Relaxed structures from a DFT study of interstitial Si in ZrO2 (Pca21)

They can include metastable forms and reference structures, such as a clean host or a free molecule. Learned potentials proposed many of the starting structures, and made any amorphous part.

A periodic cell (O64SiZr32, charge +1, net moment 1 μB), relaxed in HSE06:
97
Lattice="10.5722 0 0 5.2861 -10.1442 0 5.2861 0 -10.1948" pbc="T T T"
Zr 16.009 -8.945 -10.19
Zr 15.968 -3.852 -10.167
Zr 18.698 -6.339 -10.115
Zr 10.821 -3.961 -10.115
O 19.923 -9.989 -8.952
O 17.291 -5.256 -8.998
O 14.644 -9.97 -8.943
O 12.038 -5.265 -8.89
O 14.649 -4.906 -8.912
O 6.721 -0.208 -8.937
O 11.99 -0.182 -8.942
O 9.374 -4.918 -8.835
O 11.29 -7.964 -8.392
O 16.591 -7.935 -8.415
O 8.676 -7.306 -8.376
O 13.945 -7.299 -8.395
O 5.992 -2.892 -8.367
O 8.65 -2.207 -8.403
O 13.935 -2.207 -8.402
O 11.31 -2.869 -8.325
Zr 13.054 -8.97 -7.679
Zr 18.324 -8.984 -7.659
Zr 15.677 -6.277 -7.675
Zr 7.771 -3.894 -7.704
Zr 5.113 -1.185 -7.662
Zr 10.391 -1.187 -7.674
Zr 10.437 -6.279 -7.623
Zr 13.053 -3.862 -7.611
O 9.147 -9.96 -6.422
O 14.417 -9.961 -6.394
O 6.505 -5.272 -6.428
O 11.777 -5.235 -6.378
O 9.113 -4.883 -6.372
O 14.431 -4.887 -6.358
O 6.497 -0.17 -6.395
O 11.772 -0.175 -6.415
O 7.192 -7.959 -5.857
O 12.5 -7.896 -5.863
O 15.122 -7.265 -5.857
O 7.203 -2.877 -5.854
O 4.53 -2.208 -5.871
O 9.834 -7.227 -5.818
O 12.457 -2.87 -5.789
O 9.83 -2.177 -5.833
Zr 10.746 -8.903 -5.173
Zr 5.471 -3.894 -5.194
Zr 10.623 -3.92 -5.189
Zr 13.356 -1.164 -5.151
Zr 15.996 -8.978 -5.147
Zr 8.03 -6.24 -5.116
Zr 13.407 -6.249 -5.088
Zr 8.073 -1.183 -5.127
O 9.322 -9.75 -3.909
O 11.799 -5.339 -3.879
O 11.906 -0.219 -3.875
O 6.708 -0.121 -3.87
O 14.6 -9.95 -3.849
O 6.707 -5.202 -3.841
O 9.27 -4.903 -3.85
O 14.789 -4.936 -3.825
O 5.973 -7.994 -3.331
O 11.254 -7.975 -3.278
O 8.517 -7.26 -3.274
O 13.914 -7.239 -3.304
O 5.796 -2.802 -3.303
O 8.541 -2.176 -3.288
O 3.329 -1.804 -3.293
O 11.075 -3.026 -3.217
Si 12.156 -4.182 -2.68
Zr 7.709 -9.02 -2.583
Zr 13.063 -8.907 -2.554
Zr 10.226 -6.365 -2.595
Zr 10.331 -1.166 -2.572
Zr 5.162 -0.878 -2.647
Zr 5.181 -6.359 -2.513
Zr 7.709 -3.894 -2.522
Zr 3.88 -3.447 -2.312
O 11.572 -5.142 -1.417
O 14.411 -10.007 -1.315
O 9.157 -9.929 -1.311
O 6.556 -5.38 -1.252
O 9.059 -4.894 -1.277
O 1.196 -0.218 -1.316
O 6.512 -0.127 -1.28
O 3.954 -5.074 -1.088
O 7.204 -7.999 -0.757
O 12.472 -7.903 -0.762
O 4.545 -7.416 -0.785
O 4.584 -2.197 -0.768
O 9.83 -7.273 -0.743
O 1.97 -2.893 -0.706
O 7.218 -2.893 -0.718
O 9.852 -2.189 -0.745
Zr 5.466 -9.016 -0.01
Zr 8.081 -6.288 -0.012
Zr 2.791 -1.213 -0.029
Zr 8.076 -1.198 -0.012

A periodic cell (O64SiZr32), relaxed in HSE06:
97
Lattice="10.5722 0 0 5.2861 -10.1442 0 5.2861 0 -10.1948" pbc="T T T"
Zr 18.7 -6.243 -10.181
Zr 13.355 -1.181 -10.175
Zr 10.731 -9.054 -10.134
Zr 16.128 -8.858 -10.134
Zr 13.465 -6.171 -10.086
Zr 7.99 -1.229 -10.087
O 14.656 -10.031 -8.925
O 19.892 -9.968 -8.895
O 17.289 -5.281 -8.922
O 11.981 -5.225 -8.913
O 9.362 -4.895 -8.913
O 14.639 -4.856 -8.896
O 12.018 -0.142 -8.916
O 6.532 -0.443 -8.774
O 11.256 -7.971 -8.386
O 8.625 -7.261 -8.354
O 11.279 -2.862 -8.39
O 8.616 -2.243 -8.35
O 16.54 -7.946 -8.306
O 5.95 -2.977 -8.317
O 13.891 -2.205 -8.349
O 13.841 -7.054 -8.003
Zr 12.975 -8.955 -7.63
Zr 18.355 -8.966 -7.609
Zr 10.399 -6.253 -7.644
Zr 15.675 -6.236 -7.58
Zr 7.734 -3.919 -7.629
Zr 13.033 -3.907 -7.62
Zr 5.069 -1.247 -7.596
Zr 10.402 -1.208 -7.637
O 14.395 -9.967 -6.384
O 11.771 -5.25 -6.365
O 9.142 -4.905 -6.367
O 11.762 -0.193 -6.406
O 9.115 -10 -6.335
O 6.51 -5.272 -6.332
O 14.447 -4.839 -6.316
O 6.469 -0.156 -6.321
O 9.854 -7.291 -5.867
O 7.229 -7.998 -5.779
O 12.477 -7.96 -5.77
O 7.197 -2.882 -5.812
O 12.475 -2.886 -5.83
O 4.566 -2.219 -5.756
O 9.845 -2.197 -5.819
O 15.177 -7.235 -5.744
Zr 15.965 -8.991 -5.157
Zr 10.725 -8.953 -5.056
Zr 8.105 -6.268 -5.102
Zr 13.395 -6.274 -5.099
Zr 5.451 -3.918 -5.064
Zr 10.717 -3.891 -5.084
Zr 8.065 -1.188 -5.094
Zr 13.372 -1.241 -5.096
O 11.937 -0.235 -3.902
O 9.337 -9.997 -3.775
O 14.619 -9.971 -3.825
O 6.733 -5.263 -3.791
O 12.017 -5.247 -3.835
O 9.354 -4.898 -3.819
O 14.664 -4.914 -3.779
O 6.704 -0.197 -3.796
O 5.968 -7.962 -3.375
O 8.695 -7.309 -3.373
O 11.294 -7.952 -3.258
O 5.986 -2.875 -3.258
O 11.273 -2.894 -3.268
O 3.338 -2.198 -3.257
O 8.621 -2.211 -3.279
O 13.923 -7.268 -3.242
Zr 7.68 -8.961 -2.812
Zr 10.44 -6.243 -2.552
Zr 13.048 -8.966 -2.543
Zr 5.143 -6.287 -2.505
Zr 7.768 -3.904 -2.526
Zr 13.054 -3.907 -2.543
Zr 5.137 -1.239 -2.535
Zr 10.369 -1.212 -2.546
O 14.388 -10.002 -1.268
O 11.838 -5.232 -1.294
O 3.882 -4.882 -1.252
O 9.168 -4.833 -1.26
O 1.184 -0.172 -1.338
O 6.436 -0.144 -1.262
O 9.011 -9.674 -1.173
O 6.499 -5.206 -1.249
O 7.204 -7.788 -1.076
O 12.556 -7.944 -0.703
O 4.609 -7.3 -0.705
O 10.032 -7.081 -0.733
O 1.9 -2.883 -0.721
O 7.175 -2.835 -0.743
O 9.851 -2.192 -0.699
O 4.521 -2.12 -0.729
Si 8.162 -8.717 -0.035
Zr 5.437 -3.857 -0.004
Zr 10.753 -3.895 0

A periodic cell (O64SiZr32, charge -1, net moment 1 μB), relaxed in HSE06:
97
Lattice="10.5722 0 0 5.2861 -10.1442 0 5.2861 0 -10.1948" pbc="T T T"
Zr 13.362 -6.296 -10.16
Zr 10.742 -3.915 -10.174
Zr 13.386 -1.224 -10.184
O 17.24 -5.232 -8.962
O 6.764 -0.2 -9.019
O 14.686 -10.004 -8.931
O 20.037 -9.758 -8.91
O 12.014 -5.221 -8.913
O 14.628 -4.894 -8.914
O 9.346 -4.832 -8.926
O 12.052 -0.161 -8.922
O 11.249 -7.848 -8.715
O 16.517 -7.926 -8.389
O 8.464 -7.047 -8.397
O 6.058 -2.896 -8.399
O 11.33 -2.848 -8.389
O 8.667 -2.199 -8.359
O 13.981 -2.147 -8.383
O 13.871 -7.304 -8.35
Si 10.271 -8.792 -7.655
Zr 15.666 -6.253 -7.651
Zr 7.762 -3.903 -7.67
Zr 13.066 -3.872 -7.665
Zr 13.004 -9.066 -7.592
Zr 18.248 -8.861 -7.589
Zr 5.241 -1.228 -7.56
Zr 10.443 -1.172 -7.648
Zr 10.305 -6.242 -7.515
O 9.171 -10.031 -6.354
O 14.484 -9.965 -6.373
O 6.506 -5.285 -6.393
O 11.809 -5.249 -6.38
O 9.154 -4.864 -6.358
O 14.435 -4.895 -6.378
O 11.792 -0.176 -6.364
O 6.714 -0.442 -6.253
O 7.252 -7.952 -5.757
O 12.566 -7.988 -5.8
O 15.183 -7.259 -5.814
O 7.272 -2.981 -5.783
O 12.518 -2.887 -5.841
O 4.606 -2.246 -5.798
O 9.904 -2.211 -5.813
O 9.949 -7.049 -5.443
Zr 16.018 -8.977 -5.084
Zr 10.814 -8.942 -5.072
Zr 13.4 -6.259 -5.111
Zr 5.489 -3.919 -5.099
Zr 10.761 -3.919 -5.094
Zr 8.162 -1.246 -5.07
Zr 13.4 -1.217 -5.103
Zr 8.112 -6.236 -5.04
O 12.028 -0.199 -3.867
O 9.386 -9.966 -3.827
O 14.681 -10.002 -3.815
O 6.707 -5.27 -3.795
O 12.019 -5.259 -3.832
O 14.652 -4.906 -3.833
O 9.343 -4.837 -3.777
O 6.756 -0.163 -3.783
O 13.941 -7.285 -3.32
O 6.024 -2.882 -3.272
O 11.315 -2.895 -3.297
O 3.375 -2.201 -3.273
O 5.99 -8.001 -3.248
O 11.313 -7.954 -3.205
O 8.608 -7.232 -3.194
O 8.657 -2.22 -3.223
Zr 7.82 -8.997 -2.614
Zr 5.118 -6.272 -2.565
Zr 10.392 -6.269 -2.558
Zr 13.074 -3.898 -2.553
Zr 5.159 -1.188 -2.554
Zr 10.424 -1.241 -2.57
Zr 13.065 -8.953 -2.525
Zr 7.769 -3.914 -2.521
O 1.282 -0.24 -1.372
O 9.172 -9.975 -1.285
O 14.451 -10.007 -1.274
O 6.49 -5.268 -1.255
O 11.775 -5.248 -1.302
O 3.872 -4.9 -1.289
O 6.519 -0.199 -1.26
O 9.128 -4.913 -1.242
O 7.249 -7.97 -0.823
O 4.531 -7.316 -0.84
O 12.507 -7.963 -0.718
O 9.869 -7.267 -0.703
O 1.957 -2.901 -0.742
O 7.247 -2.877 -0.712
O 4.614 -2.216 -0.741
O 9.894 -2.196 -0.724
Zr 5.524 -8.982 -0.266
Zr 10.746 -8.968 -0.002
Zr 13.36 -6.247 -0.015
Zr 10.744 -3.906 -0.002
Zr 2.857 -1.218 -0.014

A periodic cell (O64SiZr32, charge -2), relaxed in HSE06:
97
Lattice="10.5722 0 0 5.2861 -10.1442 0 5.2861 0 -10.1948" pbc="T T T"
Zr 16.028 -8.972 -10.189
Zr 10.743 -3.91 -10.184
Zr 15.993 -3.898 -10.186
Zr 13.33 -6.334 -10.14
O 14.597 -0.061 -9.157
O 6.787 -0.181 -8.98
O 14.679 -9.993 -8.936
O 12.021 -5.183 -8.909
O 17.245 -5.213 -8.95
O 14.647 -4.931 -8.91
O 9.327 -4.811 -8.927
O 12.005 -0.191 -8.934
O 11.384 -7.698 -8.713
O 16.568 -7.949 -8.392
O 8.472 -7.036 -8.392
O 11.299 -2.863 -8.376
O 6.039 -2.849 -8.41
O 13.948 -2.254 -8.389
O 8.662 -2.183 -8.354
O 13.929 -7.304 -8.32
Zr 18.384 -8.916 -7.676
Zr 15.71 -6.27 -7.652
Zr 7.744 -3.874 -7.668
Zr 10.455 -1.17 -7.663
Zr 5.163 -1.134 -7.658
Zr 13.045 -9.028 -7.559
Si 10.403 -8.621 -7.574
Zr 13.086 -3.878 -7.649
Zr 10.349 -6.133 -7.535
O 14.512 -9.961 -6.393
O 6.515 -5.266 -6.388
O 14.456 -4.901 -6.368
O 11.844 -0.187 -6.388
O 9.177 -10.011 -6.328
O 11.827 -5.258 -6.345
O 9.154 -4.828 -6.349
O 6.687 -0.421 -6.286
O 7.301 -7.953 -5.835
O 15.216 -7.256 -5.808
O 7.268 -2.964 -5.782
O 12.518 -2.892 -5.817
O 4.594 -2.233 -5.832
O 9.911 -2.195 -5.806
O 12.648 -8.01 -5.699
O 9.958 -7.018 -5.404
Zr 16.07 -8.977 -5.128
Zr 13.426 -6.245 -5.083
Zr 5.483 -3.894 -5.105
Zr 10.759 -3.901 -5.073
Zr 8.152 -1.225 -5.096
Zr 13.413 -1.215 -5.102
Zr 10.838 -8.931 -5.041
Zr 8.112 -6.252 -5.048
O 14.685 -9.982 -3.868
O 12.027 -0.198 -3.853
O 9.389 -9.969 -3.814
O 6.717 -5.261 -3.795
O 12.024 -5.255 -3.812
O 14.668 -4.905 -3.82
O 9.346 -4.831 -3.763
O 6.757 -0.163 -3.792
O 6.006 -7.973 -3.312
O 13.941 -7.262 -3.276
O 6.008 -2.877 -3.279
O 11.31 -2.886 -3.289
O 3.37 -2.21 -3.272
O 8.635 -2.21 -3.253
O 11.307 -7.95 -3.176
O 8.595 -7.244 -3.188
Zr 7.782 -8.988 -2.574
Zr 5.139 -1.19 -2.555
Zr 10.402 -1.21 -2.584
Zr 13.075 -8.947 -2.542
Zr 5.13 -6.291 -2.547
Zr 10.369 -6.265 -2.549
Zr 7.766 -3.914 -2.521
Zr 13.059 -3.897 -2.537
O 14.429 -10.012 -1.365
O 9.145 -9.991 -1.281
O 11.749 -5.246 -1.286
O 3.859 -4.91 -1.28
O 1.219 -0.23 -1.317
O 6.501 -0.199 -1.274
O 6.469 -5.308 -1.246
O 9.092 -4.955 -1.236
O 7.224 -7.989 -0.819
O 4.531 -7.342 -0.798
O 9.845 -2.253 -0.8
O 12.516 -7.977 -0.7
O 9.852 -7.287 -0.694
O 1.945 -2.897 -0.733
O 7.209 -2.948 -0.738
O 4.6 -2.213 -0.736
Zr 5.453 -9.021 -0.098
Zr 8.054 -1.218 -0.05
Zr 13.354 -6.249 -0.005
Zr 2.838 -1.212 -0.003

A periodic cell (O64SiZr32, charge +4), relaxed in DD-RSH-CAM:
97
Lattice="10.5722 0 0 5.2861 -10.1442 0 5.2861 0 -10.1948" pbc="T T T"
Zr 18.724 -6.176 -10.153
Zr 13.287 -6.078 -10.151
Zr 16.018 -3.919 -10.182
Zr 10.743 -3.828 -10.164
Zr 7.994 -1.416 -10.167
Zr 10.741 -8.942 -10.118
Zr 13.507 -1.272 -10.123
Zr 16.648 -8.897 -10.045
Si 13.919 -8.803 -10.026
O 12.658 -9.761 -9.206
O 15.038 -9.842 -9.106
O 12.04 -5.157 -8.857
O 17.37 -5.117 -8.873
O 14.701 -5.049 -8.905
O 9.42 -4.873 -8.866
O 15.091 -0.099 -8.924
O 12.451 0 -8.821
O 13.905 -7.574 -8.734
O 6.206 -2.623 -8.645
O 8.734 -7.349 -8.514
O 11.37 -2.713 -8.48
O 14.061 -2.393 -8.43
O 8.716 -2.166 -8.435
O 11.31 -7.857 -8.332
O 16.779 -7.769 -8.333
Zr 10.357 -6.282 -7.589
Zr 15.731 -6.246 -7.579
Zr 7.808 -3.833 -7.605
Zr 10.43 -1.155 -7.628
Zr 13.005 -3.853 -7.54
Zr 5.121 -1.383 -7.473
Zr 18.45 -8.765 -7.329
Zr 13.017 -8.741 -7.292
O 6.408 -0.073 -6.457
O 14.328 -10.054 -6.385
O 11.659 -0.069 -6.353
O 9.05 -10.1 -6.266
O 6.401 -5.216 -6.325
O 11.666 -5.217 -6.309
O 14.351 -4.959 -6.336
O 9.024 -4.947 -6.305
O 14.785 -7.491 -6.16
O 9.543 -7.489 -6.007
O 6.992 -2.752 -6.005
O 9.729 -2.295 -5.981
O 12.353 -2.82 -5.89
O 17.547 -7.828 -5.753
O 4.4 -2.343 -5.818
O 12.22 -7.815 -5.726
Zr 15.883 -8.962 -5.077
Zr 10.627 -3.868 -5.053
Zr 8.036 -1.249 -5.111
Zr 10.603 -9.008 -5.032
Zr 8.038 -6.242 -4.986
Zr 13.307 -6.221 -5.025
Zr 5.386 -3.912 -5.017
Zr 13.277 -1.268 -5.006
O 6.667 -0.202 -3.876
O 14.589 -10.032 -3.821
O 11.956 -5.291 -3.758
O 6.704 -5.208 -3.764
O 9.373 -4.99 -3.776
O 14.606 -4.946 -3.801
O 11.921 -0.18 -3.842
O 9.297 -10.019 -3.712
O 13.995 -7.369 -3.427
O 11.304 -2.841 -3.374
O 8.658 -2.318 -3.445
O 11.258 -7.99 -3.283
O 5.987 -7.928 -3.287
O 8.659 -7.349 -3.307
O 6.006 -2.838 -3.303
O 3.358 -2.262 -3.295
Zr 7.675 -9.009 -2.636
Zr 13.064 -9.018 -2.615
Zr 13.007 -3.918 -2.562
Zr 5.097 -6.282 -2.5
Zr 10.422 -6.341 -2.524
Zr 7.774 -3.869 -2.505
Zr 5.122 -1.225 -2.498
Zr 10.375 -1.205 -2.528
O 9.124 -5.018 -1.254
O 3.827 -4.888 -1.256
O 1.054 -0.154 -1.273
O 6.503 -0.182 -1.268
O 14.35 -10.011 -1.242
O 11.713 -5.298 -1.212
O 6.473 -5.234 -1.22
O 8.828 -9.958 -1.135
O 12.632 -7.793 -0.922
O 12.399 -2.917 -0.875
O 9.783 -2.346 -0.879
O 4.651 -7.263 -0.752
O 7.185 -2.853 -0.777
O 4.486 -2.209 -0.77
O 7.365 -7.959 -0.696
O 9.808 -7.703 -0.603

A periodic cell (O64SiZr32, charge +3, net moment 1 μB), relaxed in DD-RSH-CAM:
97
Lattice="10.5722 0 0 5.2861 -10.1442 0 5.2861 0 -10.1948" pbc="T T T"
Zr 15.992 -3.895 -10.186
O 6.676 -0.164 -8.96
O 14.668 -10.04 -8.918
O 19.936 -9.955 -8.913
O 17.279 -5.231 -8.916
O 14.665 -4.987 -8.916
O 9.283 -4.867 -8.944
O 11.996 -0.211 -8.921
O 12.168 -5.482 -8.756
O 8.516 -7.341 -8.467
O 16.495 -7.948 -8.419
O 13.79 -7.398 -8.39
O 11.299 -2.981 -8.403
O 5.976 -2.848 -8.409
O 8.628 -2.199 -8.405
O 13.938 -2.218 -8.43
O 11.328 -7.729 -8.188
Zr 13.135 -9.294 -7.647
Zr 18.251 -9.024 -7.618
Zr 9.93 -6.256 -7.605
Zr 15.73 -6.25 -7.577
Zr 7.683 -3.833 -7.645
Zr 13.134 -3.848 -7.621
Zr 10.431 -1.295 -7.628
Zr 5.074 -1.186 -7.632
Si 12.526 -6.694 -7.522
O 11.713 -5.468 -6.454
O 9.074 -9.996 -6.381
O 11.737 -0.206 -6.365
O 6.471 -0.137 -6.389
O 14.423 -10.084 -6.336
O 6.461 -5.233 -6.339
O 9.013 -4.926 -6.34
O 14.508 -4.732 -6.276
O 12.587 -7.797 -6.153
O 17.729 -7.945 -5.874
O 12.47 -2.924 -5.883
O 7.168 -2.827 -5.866
O 9.834 -2.294 -5.865
O 9.714 -7.333 -5.833
O 15.172 -7.276 -5.835
O 4.55 -2.163 -5.845
Zr 10.677 -8.963 -5.109
Zr 16.029 -8.96 -5.061
Zr 10.723 -3.914 -5.069
Zr 5.457 -3.837 -5.062
Zr 13.36 -1.218 -5.087
Zr 8 -6.299 -4.996
Zr 13.517 -6.188 -5.04
Zr 8.094 -1.245 -5.026
O 12.056 -5.201 -3.852
O 9.385 -9.966 -3.845
O 14.675 -10.007 -3.806
O 9.405 -4.949 -3.828
O 14.708 -4.915 -3.771
O 12.032 -0.154 -3.82
O 6.732 -0.14 -3.847
O 6.74 -5.204 -3.748
O 11.345 -7.885 -3.451
O 11.301 -2.849 -3.355
O 6.046 -7.903 -3.322
O 13.994 -7.323 -3.319
O 6.037 -2.812 -3.284
O 3.376 -2.216 -3.321
O 8.67 -2.236 -3.3
O 8.654 -7.288 -3.25
Zr 13.051 -8.954 -2.563
Zr 10.438 -6.281 -2.58
Zr 13.058 -3.868 -2.552
Zr 5.124 -1.169 -2.565
Zr 7.756 -8.964 -2.533
Zr 5.129 -6.277 -2.496
Zr 7.759 -3.853 -2.506
Zr 10.422 -1.207 -2.545
O 9.109 -10.003 -1.273
O 14.418 -9.957 -1.269
O 11.745 -5.234 -1.29
O 3.816 -4.915 -1.274
O 9.138 -4.896 -1.298
O 1.17 -0.159 -1.286
O 6.482 -0.172 -1.289
O 6.48 -5.238 -1.185
O 7.14 -7.937 -0.753
O 12.421 -7.909 -0.835
O 9.814 -7.32 -0.776
O 12.452 -2.858 -0.78
O 4.527 -2.239 -0.778
O 9.819 -2.223 -0.77
O 4.514 -7.29 -0.729
O 7.173 -2.859 -0.73
Zr 5.389 -8.977 -0.051
Zr 8.123 -6.273 -0.14
Zr 13.284 -6.237 -0.066
Zr 10.733 -8.978 -0.004
Zr 5.393 -3.839 -0.014
Zr 2.78 -1.218 -0.034
Zr 8.089 -1.183 -0.022

A periodic cell (O64SiZr32, charge +2), relaxed in DD-RSH-CAM:
97
Lattice="10.5722 0 0 5.2861 -10.1442 0 5.2861 0 -10.1948" pbc="T T T"
Zr 16.009 -8.966 -10.182
Zr 15.991 -3.905 -10.185
Zr 13.375 -1.202 -10.188
O 6.67 -0.18 -8.969
O 14.677 -10.071 -8.917
O 19.938 -9.965 -8.912
O 17.269 -5.226 -8.929
O 14.634 -4.985 -8.938
O 9.289 -4.874 -8.94
O 12.004 -0.201 -8.915
O 12.11 -5.501 -8.793
O 13.809 -7.494 -8.512
O 8.557 -7.333 -8.454
O 16.497 -7.932 -8.41
O 11.297 -2.986 -8.409
O 5.97 -2.859 -8.403
O 8.623 -2.212 -8.399
O 13.933 -2.246 -8.406
O 11.389 -7.734 -8.163
Zr 13.116 -9.309 -7.657
Zr 7.68 -3.86 -7.65
Zr 18.253 -8.998 -7.619
Zr 10.015 -6.24 -7.6
Zr 15.637 -6.241 -7.554
Zr 13.116 -3.944 -7.589
Zr 10.44 -1.304 -7.629
Zr 5.052 -1.211 -7.625
Si 12.675 -6.684 -7.548
O 9.076 -9.977 -6.384
O 11.646 -5.35 -6.408
O 9.006 -4.927 -6.352
O 6.475 -0.155 -6.39
O 11.735 -0.197 -6.369
O 14.424 -10.071 -6.336
O 6.462 -5.245 -6.349
O 14.557 -4.626 -6.223
O 12.594 -7.813 -6.134
O 17.735 -7.952 -5.861
O 12.475 -2.896 -5.869
O 7.184 -2.833 -5.861
O 9.835 -2.279 -5.865
O 9.734 -7.32 -5.831
O 15.173 -7.259 -5.815
O 4.583 -2.109 -5.796
Zr 10.691 -8.957 -5.121
Zr 16.024 -8.966 -5.063
Zr 13.506 -6.143 -5.109
Zr 10.72 -3.907 -5.071
Zr 13.367 -1.214 -5.09
Zr 8.001 -6.288 -5.024
Zr 5.485 -3.824 -5.046
Zr 8.097 -1.235 -5.032
O 9.387 -9.95 -3.841
O 14.676 -10.008 -3.804
O 6.737 -5.199 -3.764
O 12.052 -5.205 -3.845
O 9.394 -4.942 -3.837
O 14.7 -4.907 -3.758
O 12.028 -0.153 -3.825
O 6.738 -0.135 -3.846
O 11.33 -7.895 -3.438
O 6.032 -7.909 -3.326
O 8.639 -7.277 -3.258
O 13.974 -7.319 -3.333
O 11.302 -2.852 -3.332
O 6.042 -2.802 -3.259
O 3.371 -2.207 -3.304
O 8.67 -2.239 -3.305
Zr 13.049 -8.94 -2.56
Zr 10.437 -6.275 -2.596
Zr 13.058 -3.877 -2.552
Zr 5.118 -1.155 -2.558
Zr 7.755 -8.962 -2.547
Zr 5.103 -6.286 -2.512
Zr 7.759 -3.856 -2.512
Zr 10.417 -1.211 -2.543
O 9.095 -10.005 -1.271
O 14.406 -9.968 -1.263
O 11.74 -5.24 -1.292
O 3.81 -4.926 -1.264
O 9.136 -4.899 -1.31
O 1.163 -0.165 -1.292
O 6.467 -0.167 -1.277
O 6.475 -5.242 -1.21
O 7.123 -7.94 -0.781
O 12.424 -7.913 -0.817
O 9.81 -7.324 -0.805
O 12.454 -2.869 -0.769
O 4.533 -2.246 -0.772
O 9.822 -2.227 -0.765
O 4.508 -7.304 -0.738
O 7.181 -2.87 -0.725
Zr 8.11 -6.285 -0.171
Zr 5.383 -8.991 -0.058
Zr 13.285 -6.241 -0.043
Zr 5.4 -3.853 -0.012
Zr 2.786 -1.233 -0.03

A periodic cell (O64SiZr32, charge +1, net moment 1 μB), relaxed in DD-RSH-CAM:
97
Lattice="10.5722 0 0 5.2861 -10.1442 0 5.2861 0 -10.1948" pbc="T T T"
Zr 10.754 -9.012 -10.19
Zr 16.009 -8.936 -10.174
Zr 15.972 -3.838 -10.152
Zr 13.364 -1.204 -10.19
Zr 18.716 -6.348 -10.093
Zr 10.817 -3.964 -10.109
O 17.32 -5.235 -9.007
O 14.672 -9.981 -8.931
O 19.952 -10.011 -8.944
O 12.062 -5.239 -8.887
O 14.678 -4.925 -8.908
O 6.745 -0.185 -8.926
O 12.017 -0.162 -8.933
O 9.397 -4.934 -8.815
O 11.314 -7.939 -8.419
O 16.613 -7.908 -8.436
O 8.697 -7.334 -8.394
O 13.963 -7.319 -8.418
O 6.01 -2.872 -8.381
O 8.666 -2.222 -8.415
O 13.955 -2.233 -8.425
O 11.33 -2.843 -8.349
Zr 13.06 -8.963 -7.665
Zr 15.678 -6.284 -7.661
Zr 7.776 -3.89 -7.696
Zr 10.396 -1.19 -7.66
Zr 18.327 -8.982 -7.641
Zr 10.444 -6.285 -7.613
Zr 13.055 -3.855 -7.597
Zr 5.117 -1.19 -7.646
O 9.124 -9.98 -6.412
O 14.397 -9.974 -6.382
O 6.487 -5.257 -6.426
O 11.752 -5.214 -6.379
O 9.093 -4.894 -6.359
O 6.476 -0.151 -6.384
O 11.75 -0.158 -6.405
O 14.413 -4.903 -6.344
O 12.481 -7.874 -5.886
O 17.748 -7.939 -5.879
O 15.108 -7.287 -5.875
O 7.184 -2.858 -5.868
O 4.514 -2.233 -5.893
O 9.806 -2.195 -5.857
O 9.821 -7.25 -5.84
O 12.439 -2.85 -5.81
Zr 10.743 -8.9 -5.151
Zr 5.469 -3.894 -5.181
Zr 10.605 -3.922 -5.189
Zr 15.994 -8.977 -5.13
Zr 13.404 -6.262 -5.078
Zr 8.026 -6.243 -5.106
Zr 8.067 -1.184 -5.11
Zr 13.353 -1.168 -5.139
O 9.342 -9.764 -3.891
O 11.805 -5.323 -3.882
O 11.929 -0.206 -3.864
O 14.619 -9.968 -3.84
O 6.724 -5.19 -3.84
O 14.803 -4.951 -3.813
O 9.285 -4.919 -3.845
O 6.72 -0.115 -3.849
O 5.988 -7.971 -3.351
O 11.27 -7.95 -3.301
O 8.534 -7.274 -3.297
O 13.928 -7.262 -3.327
O 5.796 -2.802 -3.304
O 8.549 -2.196 -3.307
O 3.357 -1.834 -3.317
O 11.081 -3.012 -3.242
Si 12.131 -4.172 -2.69
Zr 7.712 -9.013 -2.576
Zr 10.226 -6.367 -2.589
Zr 10.329 -1.167 -2.555
Zr 5.168 -0.886 -2.639
Zr 13.063 -8.902 -2.536
Zr 5.181 -6.366 -2.495
Zr 7.713 -3.895 -2.513
Zr 3.884 -3.467 -2.302
O 11.528 -5.098 -1.437
O 9.135 -9.952 -1.307
O 14.385 -10.029 -1.309
O 9.033 -4.913 -1.271
O 1.174 -0.198 -1.309
O 6.49 -0.1 -1.266
O 6.543 -5.376 -1.247
O 3.947 -5.085 -1.072
O 7.191 -7.982 -0.783
O 12.459 -7.871 -0.783
O 4.533 -7.444 -0.81
O 9.814 -7.293 -0.764
O 4.57 -2.205 -0.779
O 9.837 -2.21 -0.768
O 1.96 -2.865 -0.715
O 7.204 -2.876 -0.736
Zr 8.072 -6.289 -0.008
Zr 2.79 -1.217 -0.012
